Relaxed structures: MoRh2Cu

In MoRh2Cu, every Rh atom was replaced by Ru, Ag or Ir. Each began in the structure of MoRh2Cu, and the atoms and the lattice relaxed within its symmetry.

MoRh2Cu (I4/mmm), relaxed in optB86b-vdW (VASP):
{"group": "I4/mmm", "cell": {"a": 3.86, "c": 7.328}, "sites": [["Cu", "2b", 0, 0, 0.5], ["Mo", "2a", 0, 0, 0], ["Rh", "4d", 0, 0.5, 0.25]]}

MoRh2Cu (I4/mmm), relaxed in r2SCAN-L (VASP):
{"group": "I4/mmm", "cell": {"a": 3.888, "c": 7.349}, "sites": [["Cu", "2b", 0, 0, 0.5], ["Mo", "2a", 0, 0, 0], ["Rh", "4d", 0, 0.5, 0.25]]}

MoRh2Cu (I4/mmm), relaxed in LDA (SIESTA):
{"group": "I4/mmm", "cell": {"a": 3.811, "c": 7.261}, "sites": [["Cu", "2b", 0, 0, 0.5], ["Mo", "2a", 0, 0, 0], ["Rh", "4d", 0, 0.5, 0.25]]}

MoRu2Cu (I4/mmm), relaxed in optB86b-vdW (VASP):
{"group": "I4/mmm", "cell": {"a": 3.897, "c": 7.192}, "sites": [["Cu", "2b", 0, 0, 0.5], ["Mo", "2a", 0, 0, 0], ["Ru", "4d", 0, 0.5, 0.25]]}

MoRu2Cu (I4/mmm), relaxed in LDA (SIESTA):
{"group": "I4/mmm", "cell": {"a": 3.853, "c": 7.127}, "sites": [["Cu", "2b", 0, 0, 0.5], ["Mo", "2a", 0, 0, 0], ["Ru", "4d", 0, 0.5, 0.25]]}

MoAg2Cu (I4/mmm), relaxed in optB86b-vdW (VASP):
{"group": "I4/mmm", "cell": {"a": 4.001, "c": 7.697}, "sites": [["Ag", "4d", 0, 0.5, 0.25], ["Cu", "2b", 0, 0, 0.5], ["Mo", "2a", 0, 0, 0]]}

MoAg2Cu (I4/mmm), relaxed in r2SCAN (our DFT code):
{"group": "I4/mmm", "cell": {"a": 3.984, "c": 7.762}, "sites": [["Ag", "4d", 0, 0.5, 0.25], ["Cu", "2b", 0, 0, 0.5], ["Mo", "2a", 0, 0, 0]]}

MoAg2Cu (I4/mmm), relaxed in r2SCAN-L (VASP):
{"group": "I4/mmm", "cell": {"a": 4.01, "c": 7.823}, "sites": [["Ag", "4d", 0, 0.5, 0.25], ["Cu", "2b", 0, 0, 0.5], ["Mo", "2a", 0, 0, 0]]}

MoAg2Cu (I4/mmm), relaxed in HSE06 (our DFT code):
{"group": "I4/mmm", "cell": {"a": 4.063, "c": 7.525}, "sites": [["Ag", "4d", 0, 0.5, 0.25], ["Cu", "2b", 0, 0, 0.5], ["Mo", "2a", 0, 0, 0]]}

MoAg2Cu (I4/mmm), relaxed in LDA (SIESTA):
{"group": "I4/mmm", "cell": {"a": 3.952, "c": 7.476}, "sites": [["Ag", "4d", 0, 0.5, 0.25], ["Cu", "2b", 0, 0, 0.5], ["Mo", "2a", 0, 0, 0]]}

MoIr2Cu (I4/mmm), relaxed in optB86b-vdW (VASP):
{"group": "I4/mmm", "cell": {"a": 3.888, "c": 7.411}, "sites": [["Cu", "2b", 0, 0, 0.5], ["Ir", "4d", 0, 0.5, 0.25], ["Mo", "2a", 0, 0, 0]]}

MoIr2Cu (I4/mmm), relaxed in r2SCAN (our DFT code):
{"group": "I4/mmm", "cell": {"a": 3.888, "c": 7.362}, "sites": [["Cu", "2b", 0, 0, 0.5], ["Ir", "4d", 0, 0.5, 0.25], ["Mo", "2a", 0, 0, 0]]}

MoIr2Cu (I4/mmm), relaxed in r2SCAN-L (VASP):
{"group": "I4/mmm", "cell": {"a": 3.914, "c": 7.407}, "sites": [["Cu", "2b", 0, 0, 0.5], ["Ir", "4d", 0, 0.5, 0.25], ["Mo", "2a", 0, 0, 0]]}

MoIr2Cu (I4/mmm), relaxed in HSE06 (our DFT code):
{"group": "I4/mmm", "cell": {"a": 3.89, "c": 7.282}, "sites": [["Cu", "2b", 0, 0, 0.5], ["Ir", "4d", 0, 0.5, 0.25], ["Mo", "2a", 0, 0, 0]]}

MoIr2Cu (I4/mmm), relaxed in LDA (SIESTA):
{"group": "I4/mmm", "cell": {"a": 3.843, "c": 7.296}, "sites": [["Cu", "2b", 0, 0, 0.5], ["Ir", "4d", 0, 0.5, 0.25], ["Mo", "2a", 0, 0, 0]]}

MoAg2Cu (I4/mmm), held on the lattice of MoRh2Cu, relaxed in PBEsol (our DFT code):
{"group": "I4/mmm", "cell": {"a": 3.833, "c": 7.296}, "sites": [["Ag", "4d", 0, 0.5, 0.25], ["Cu", "2b", 0, 0, 0.5], ["Mo", "2a", 0, 0, 0]]}

MoAg2Cu (I4/mmm), held on the lattice of MoRh2Cu, relaxed in optB86b-vdW (VASP):
{"group": "I4/mmm", "cell": {"a": 3.86, "c": 7.328}, "sites": [["Ag", "4d", 0, 0.5, 0.25], ["Cu", "2b", 0, 0, 0.5], ["Mo", "2a", 0, 0, 0]]}

MoAg2Cu (I4/mmm), held on the lattice of MoRh2Cu, relaxed in r2SCAN (our DFT code):
{"group": "I4/mmm", "cell": {"a": 3.864, "c": 7.288}, "sites": [["Ag", "4d", 0, 0.5, 0.25], ["Cu", "2b", 0, 0, 0.5], ["Mo", "2a", 0, 0, 0]]}

MoAg2Cu (I4/mmm), held on the lattice of MoRh2Cu, relaxed in r2SCAN-L (VASP):
{"group": "I4/mmm", "cell": {"a": 3.888, "c": 7.349}, "sites": [["Ag", "4d", 0, 0.5, 0.25], ["Cu", "2b", 0, 0, 0.5], ["Mo", "2a", 0, 0, 0]]}

MoAg2Cu (I4/mmm), held on the lattice of MoRh2Cu, relaxed in HSE06 (our DFT code):
{"group": "I4/mmm", "cell": {"a": 3.868, "c": 7.197}, "sites": [["Ag", "4d", 0, 0.5, 0.25], ["Cu", "2b", 0, 0, 0.5], ["Mo", "2a", 0, 0, 0]]}

MoAg2Cu (I4/mmm), held on the lattice of MoRh2Cu, relaxed in LDA (SIESTA):
{"group": "I4/mmm", "cell": {"a": 3.811, "c": 7.261}, "sites": [["Ag", "4d", 0, 0.5, 0.25], ["Cu", "2b", 0, 0, 0.5], ["Mo", "2a", 0, 0, 0]]}
